Crystal record: La2GdAl3Te6 (P1)

This crystal was derived from LaAlTe2 (Pm) by replacing 33.3% of the La by Gd in an ordered pattern.

How was it computed?
Our DFT code relaxed the cell in PBEsol, with our DFT code's soft PAW datasets, plane waves to 420 eV, Gaussian smearing of 0.02 eV. That geometry also served for the hybrid HSE06 (VASP).

Computing times, on virtual CPUs of a shared AMD EPYC server
Method | k-points | One run
PBEsol (our DFT code) | 5×4×4 | 2.7 min on 2 CPUs
r2SCAN (our DFT code) | 5×4×4 | 2.6 min on 2 CPUs
TPSSh (VASP) | 3×2×2 | not given
HSE06 (VASP) | 3×2×2 | not given
One run is the wall time to compute the 12-atom cell from scratch, at fixed geometry with those k-points, plus any analysis of its bands, orbitals and charges, which differs between methods.

Spin-orbit coupling is left out of the properties listed below, though the crystal holds Te. PBEsol: Without U the 4f levels lie too near the Fermi level. HSE06: An open 4f shell can settle in one of several states. Bulk La2GdAl3Te6 was computed with parallel spins. At its relaxed geometry under PBEsol, the lower of two antiparallel starts ends within 15 meV per magnetic atom, so the true order is left open.

Where are the atoms?
The crystal is triclinic, P1 (No. 1), with a = 6.135 Å, b = 7.588 Å, c = 7.589 Å, α = 100.2°, β = 102.1°, γ = 102.1°. Its sites are Al (0.559, 0.331, 0.729), (0.215, 0.665, 0.056), (0.890, 0.996, 0.387); Te (0.012, 0.292, 0.718), (0.681, 0.636, 0.049), (0.342, 0.963, 0.377), (0.505, 0.076, 0.929), (0.169, 0.405, 0.253), (0.840, 0.751, 0.600); Gd (0.004, 0.001, 0.003); La (0.673, 0.338, 0.336), (0.336, 0.668, 0.667).

What does the calculation predict?
Method | Band gap (eV) | Formation energy (eV/atom) | Spin moment per atom (μB) | Volume per atom (Å³)
PBEsol | 0.08 | −1.048 | 0.58 | 27.38
HSE06 | 0.52 | n/a | 0.58 | n/a

The PBEsol gap is so narrow that the bands may be crossed or inverted. MS-B86bl in the program VASP has no result, as it failed a test of convergence.

What is known of its stability?
At 0 K, PBEsol finds no imaginary vibration at the zone centre. Its PBEsol energy of mixing from LaAlTe2 and GdAlTe2 in the Pm structure is +4 meV/atom.